Relaxed structures: Sc2GaAlO6

In Sc2GaAlO6, one Ga atom in 4 was replaced by Ge or Sn. All runs used one cell of 40 atoms, in which the atoms and the lattice relaxed.

Ge substituting for Ga in Sc2GaAlO6 (R3), 1 in 4, spin-polarized, relaxed in PBE (VASP):
{"group": "R3", "cell": {"a": 10.34, "c": 13.928}, "sites": [["Al", "3a", 0, 0, 0.1513], ["Al", "9b", 0.003, 0.5019, 0.1518], ["Ga", "9b", 0.0003, 0.5, 0.8526], ["Ge", "3a", 0, 0, 0.8527], ["O", "9b", 0.0041, 0.3548, 0.2442], ["O", "9b", 0.0052, 0.8554, 0.2446], ["O", "9b", 0.0153, 0.8302, 0.5774], ["O", "9b", 0.0192, 0.1715, 0.0854], ["O", "9b", 0.0209, 0.6725, 0.0863], ["O", "9b", 0.1528, 0.481, 0.0857], ["O", "9b", 0.1629, 0.688, 0.579], ["O", "9b", 0.164, 0.0167, 0.7519], ["Sc", "3a", 0, 0, 0.3623], ["Sc", "3a", 0, 0, 0.641], ["Sc", "9b", 0.1656, 0.832, 0.6959], ["Sc", "9b", 0.167, 0.3356, 0.9761]]}

Sn substituting for Ga in Sc2GaAlO6 (R3), 1 in 4, spin-polarized, relaxed in PBE (VASP):
{"group": "R3", "cell": {"a": 10.414, "c": 13.928}, "sites": [["Al", "3a", 0, 0, 0.1499], ["Al", "9b", 0.0078, 0.5052, 0.1514], ["Ga", "9b", 0.1664, 0.3334, 0.1868], ["O", "9b", 0.0041, 0.3555, 0.2436], ["O", "9b", 0.0067, 0.8571, 0.2437], ["O", "9b", 0.0129, 0.833, 0.5766], ["O", "9b", 0.0174, 0.1705, 0.0833], ["O", "9b", 0.0238, 0.6744, 0.0863], ["O", "9b", 0.147, 0.6882, 0.5798], ["O", "9b", 0.154, 0.4822, 0.0851], ["O", "9b", 0.168, 0.0199, 0.7516], ["Sc", "3a", 0, 0, 0.3618], ["Sc", "3a", 0, 0, 0.6416], ["Sc", "9b", 0.0018, 0.5036, 0.3629], ["Sc", "9b", 0.1678, 0.3391, 0.9771], ["Sn", "3a", 0, 0, 0.8619]]}
